Relaxed structures: HfNiAl

Films of HfNiAl with (10-10) faces were cut to different thicknesses. Each has the bulk's composition, and bare surfaces. The in-plane lattice was held at the bulk's, and all atoms relaxed.

HfNiAl (P-62m), relaxed in r2SCAN (VASP):
{"group": "P-62m", "cell": {"a": 6.835, "c": 3.416}, "sites": [["Al", "3g", 0, 0.2498, 0.5], ["Hf", "3f", 0, 0.5909, 0], ["Ni", "1a", 0, 0, 0], ["Ni", "2d", "1/3", "2/3", 0.5]]}

The (10-10) surface of HfNiAl (P-62m), 5.9 Å film, relaxed in r2SCAN (VASP):
9
Lattice="6.8348 0 0 0 3.4163 0 0 0 17.8171" pbc="T T F"
Hf 1.95 0 6.628
Ni 0.04 1.708 7.09
Al 4.308 1.708 7.301
Ni 3.411 0 8.909
Hf 6.169 0 8.909
Al 1.744 1.708 8.909
Al 4.308 1.708 10.516
Ni 0.04 1.708 10.727
Hf 1.95 0 11.189

The (10-10) surface of HfNiAl (P-62m), 5.9 Å film, relaxed in PBEsol (VASP):
9
Lattice="6.8097 0 0 0 3.4068 0 0 0 17.8171" pbc="T T F"
Hf 1.934 0 6.643
Ni 0.04 1.703 7.099
Al 4.3 1.703 7.286
Ni 3.405 0 8.909
Hf 6.146 0 8.909
Al 1.735 1.703 8.909
Al 4.3 1.703 10.531
Ni 0.04 1.703 10.718
Hf 1.934 0 11.174

The (10-10) surface of HfNiAl (P-62m), 11.8 Å film, relaxed in r2SCAN (VASP):
18
Lattice="6.8348 0 0 0 3.4163 0 0 0 23.7153" pbc="T T F"
Hf 1.944 0 6.617
Ni 0.06 1.708 7.065
Al 4.324 1.708 7.268
Ni 3.412 0 8.85
Hf 6.191 0 8.857
Al 1.719 1.708 8.955
Al 4.257 1.708 10.356
Ni 6.831 1.708 10.87
Hf 2.019 0 11.348
Hf 5.436 0 12.367
Ni 3.414 1.708 12.845
Al 0.84 1.708 13.359
Al 5.136 1.708 14.76
Hf 2.774 0 14.858
Ni 6.829 0 14.865
Al 0.906 1.708 16.447
Ni 3.478 1.708 16.65
Hf 5.361 0 17.098

The (10-10) surface of HfNiAl (P-62m), 11.8 Å film, relaxed in PBEsol (VASP):
18
Lattice="6.8097 0 0 0 3.4068 0 0 0 23.7153" pbc="T T F"
Hf 1.924 0 6.639
Ni 0.057 1.703 7.087
Al 4.312 1.703 7.265
Ni 3.405 0 8.862
Hf 6.165 0 8.869
Al 1.708 1.703 8.968
Al 4.249 1.703 10.371
Ni 6.807 1.703 10.875
Hf 2.018 0 11.345
Hf 5.423 0 12.37
Ni 3.402 1.703 12.84
Al 0.844 1.703 13.344
Al 5.112 1.703 14.747
Hf 2.76 0 14.846
Ni 0 0 14.853
Al 0.907 1.703 16.451
Ni 3.461 1.703 16.628
Hf 5.329 0 17.076

The (10-10) surface of HfNiAl (P-62m), 17.7 Å film, relaxed in r2SCAN (VASP):
27
Lattice="6.8348 0 0 0 3.4163 0 0 0 29.6135" pbc="T T F"
Hf 1.947 0 6.599
Ni 0.062 1.708 7.052
Al 4.328 1.708 7.253
Ni 3.412 0 8.834
Hf 6.192 0 8.844
Al 1.721 1.708 8.936
Al 4.265 1.708 10.341
Ni 6.834 1.708 10.863
Hf 2.028 0 11.316
Hf 5.424 0 12.367
Ni 3.413 1.708 12.838
Al 0.842 1.708 13.324
Hf 2.794 0 14.807
Ni 6.832 0 14.807
Al 5.123 1.708 14.807
Al 0.842 1.708 16.289
Ni 3.413 1.708 16.776
Hf 5.424 0 17.246
Hf 2.028 0 18.298
Ni 6.834 1.708 18.75
Al 4.265 1.708 19.272
Al 1.721 1.708 20.677
Ni 3.412 0 20.78
Hf 6.192 0 20.769
Al 4.328 1.708 22.36
Ni 0.062 1.708 22.562
Hf 1.947 0 23.014

The (10-10) surface of HfNiAl (P-62m), 17.7 Å film, relaxed in PBEsol (VASP):
27
Lattice="6.8097 0 0 0 3.4068 0 0 0 29.6135" pbc="T T F"
Hf 1.925 0 6.631
Ni 0.057 1.703 7.083
Al 4.314 1.703 7.261
Ni 3.405 0 8.857
Hf 6.167 0 8.867
Al 1.709 1.703 8.961
Al 4.257 1.703 10.368
Ni 0 1.703 10.878
Hf 2.027 0 11.326
Hf 5.409 0 12.383
Ni 3.401 1.703 12.844
Al 0.845 1.703 13.323
Hf 2.778 0 14.807
Ni 6.808 0 14.807
Al 5.097 1.703 14.807
Al 0.845 1.703 16.291
Ni 3.401 1.703 16.77
Hf 5.409 0 17.231
Hf 2.027 0 18.287
Ni 0 1.703 18.735
Al 4.257 1.703 19.245
Hf 6.167 0 20.746
Al 1.709 1.703 20.653
Ni 3.405 0 20.756
Al 4.314 1.703 22.352
Ni 0.057 1.703 22.53
Hf 1.925 0 22.983
